Relaxed structures: Hf2Ti2C3N

A uniaxial stress strained Hf2Ti2C3N along [0001]. Positive strain is tensile. Indices refer to the conventional cell of the ordered crystal (R-3m). The atoms and the rest of the lattice relaxed, so that the only stress is the imposed one.

Hf2Ti2C3N (R-3m), -3% uniaxial strain along [0001], relaxed in PBE (VASP):
{"group": "R-3m", "cell": {"a": 3.198, "c": 29.868}, "sites": [["C", "3b", 0, 0, 0.5], ["C", "6c", 0, 0, 0.247], ["Hf", "6c", 0, 0, 0.3786], ["N", "3a", 0, 0, 0], ["Ti", "6c", 0, 0, 0.1278]]}

Hf2Ti2C3N (R-3m), -1.5% uniaxial strain along [0001], relaxed in PBE (VASP):
{"group": "R-3m", "cell": {"a": 3.187, "c": 30.33}, "sites": [["C", "3b", 0, 0, 0.5], ["C", "6c", 0, 0, 0.2471], ["Hf", "6c", 0, 0, 0.3786], ["N", "3a", 0, 0, 0], ["Ti", "6c", 0, 0, 0.1278]]}

Hf2Ti2C3N (R-3m), +1.5% uniaxial strain along [0001], relaxed in PBE (VASP):
{"group": "R-3m", "cell": {"a": 3.169, "c": 31.253}, "sites": [["C", "3b", 0, 0, 0.5], ["C", "6c", 0, 0, 0.2472], ["Hf", "6c", 0, 0, 0.3786], ["N", "3a", 0, 0, 0], ["Ti", "6c", 0, 0, 0.1277]]}

Hf2Ti2C3N (R-3m), +3% uniaxial strain along [0001], relaxed in PBE (VASP):
{"group": "R-3m", "cell": {"a": 3.161, "c": 31.715}, "sites": [["C", "3b", 0, 0, 0.5], ["C", "6c", 0, 0, 0.2473], ["Hf", "6c", 0, 0, 0.3786], ["N", "3a", 0, 0, 0], ["Ti", "6c", 0, 0, 0.1277]]}

Hf2Ti2C3N (R-3m), +3% uniaxial strain along [0001], other dimensions held, relaxed in PBE (VASP):
{"group": "R-3m", "cell": {"a": 3.178, "c": 31.715}, "sites": [["C", "3b", 0, 0, 0.5], ["C", "6c", 0, 0, 0.2474], ["Hf", "6c", 0, 0, 0.3787], ["N", "3a", 0, 0, 0], ["Ti", "6c", 0, 0, 0.1277]]}
